Relaxed structures: NaTaO3

In NaTaO3, a fraction x of the Ta atoms was replaced by Nb. Every composition used one cell of 10 atoms with 2 of these sites, and the atoms and the lattice relaxed.

NaNbO3 (P4/mbm), unstable to distortion according to a learned potential, relaxed in PBEsol (GPAW):
{"group": "P4/mbm", "cell": {"a": 5.468, "c": 3.947}, "sites": [["Na", "2c", 0, 0.5, 0.5], ["Nb", "2a", 0, 0, 0], ["O", "2b", 0, 0, 0.5], ["O", "4g", 0.1984, 0.3015, 0]]}
